Relaxed structures: Ru4GeSi3

One point defect at a time was put into Ru4GeSi3: Ge vacancy; Ru-on-Ge antisite; Ru vacancy (next to 1 Ge, 6 Ru and 6 Si). The perfect cell has 32 atoms. Its lattice was held, and the atoms relaxed.

A neutral Ru-on-Ge antisite in Ru4GeSi3 (R3), 32-atom cell, spin-polarized, relaxed in PBE (VASP):
{"group": "R3", "cell": {"a": 13.448, "c": 8.348}, "sites": [["Ge", "9b", 0.0014, 0.5008, 0.8376], ["Ru", "3a", 0, 0, 0.1591], ["Ru", "3a", 0, 0, 0.8614], ["Ru", "9b", 0.0016, 0.4991, 0.1307], ["Ru", "9b", 0.0386, 0.705, 0.9571], ["Ru", "9b", 0.0433, 0.2046, 0.9465], ["Ru", "9b", 0.1229, 0.0032, 0.6232], ["Ru", "9b", 0.1625, 0.4533, 0.9539], ["Si", "9b", 0.0231, 0.3869, 0.3828], ["Si", "9b", 0.026, 0.8891, 0.3855], ["Si", "9b", 0.0274, 0.8097, 0.7259], ["Si", "9b", 0.1943, 0.722, 0.7167]]}
